SnCdF4 (R-3m)

SnCdF4 was derived from PbCdF4 (R-3m; itself made from CdF2 by substitution) by replacing Pb by Sn.

The geometry is from PBE (VASP, 520 eV cutoff) under symmetry constraints. Single-point runs followed with the hybrid HSE06@PBE (GPAW). Values from the machine-learned potential SevenNet-0 follow a separate relaxation.

Computing times, on virtual CPUs of a shared server
Method | k-points | One run
PBE (VASP) | 7×7×7 | not given
rSCAN (GPAW) | 7×7×7 | 5.4 min on 4 CPUs
HSE06@PBE (GPAW) | 4×4×4 | 5.8 min on 2 CPUs
SevenNet-0 | n/a | under 1 s on 1 CPU
One run is the wall time to compute the 6-atom cell from scratch, at fixed geometry with those k-points, plus any analysis of its bands, orbitals and charges, which differs between methods.

A machine-learned potential finds that this structure, once disturbed, distorts and gains at least 17 meV per atom. The HSE06@PBE k-mesh misses a band edge, which was reached by a step of 0.13 eV along the PBE bands.

data_SnCdF4
_symmetry_space_group_name_H-M 'R-3m'
_symmetry_Int_Tables_number 166
_cell_length_a 4.047
_cell_length_b 4.047
_cell_length_c 19.458
_cell_angle_alpha 90
_cell_angle_beta 90
_cell_angle_gamma 120
loop_
_atom_site_label
_atom_site_fract_x
_atom_site_fract_y
_atom_site_fract_z
F1 0 0 0.3803
F2 0 0 0.1288
Cd1 0 0 0.5
Sn1 0 0 0

Property | Method and value
Band gap (eV) | PBE gives 2.16, HSE06@PBE gives 3.28
Formation energy (eV/atom) | PBE gives −2.191, SevenNet-0 gives −2.177
Volume per atom (Å³) | PBE gives 15.33, SevenNet-0 gives 15.20
Mean static permittivity | PBE gives 45.4
Bulk modulus (GPa) | PBE gives 81, SevenNet-0 gives 85
Harmonic-mean electron mass (m_e) | PBE gives 0.566

In PBE the gap is indirect; the valence edge is mainly F p and Sn s.

At 0 K, PBE finds no imaginary vibration at the zone centre, though SevenNet-0 finds it unstable, with imaginary vibration in a supercell of 48 atoms (down to 76i cm⁻¹).